Relaxed structures: CuO

The crystal structure of CuO was changed from P42/mmc to zinc blende or rocksalt. The composition was held, and the atoms and the lattice relaxed within each structure's symmetry.

CuO (F-43m), relaxed in PBEsol (GPAW):
{"group": "F-43m", "cell": {"a": 4.472}, "sites": [["Cu", "4a", 0, 0, 0], ["O", "4d", 0.25, 0.25, 0.75]]}

CuO (Fm-3m), unstable to distortion according to a learned potential, relaxed in PBEsol (GPAW):
{"group": "Fm-3m", "cell": {"a": 4.189}, "sites": [["Cu", "4a", 0, 0, 0], ["O", "4b", 0, 0, 0.5]]}
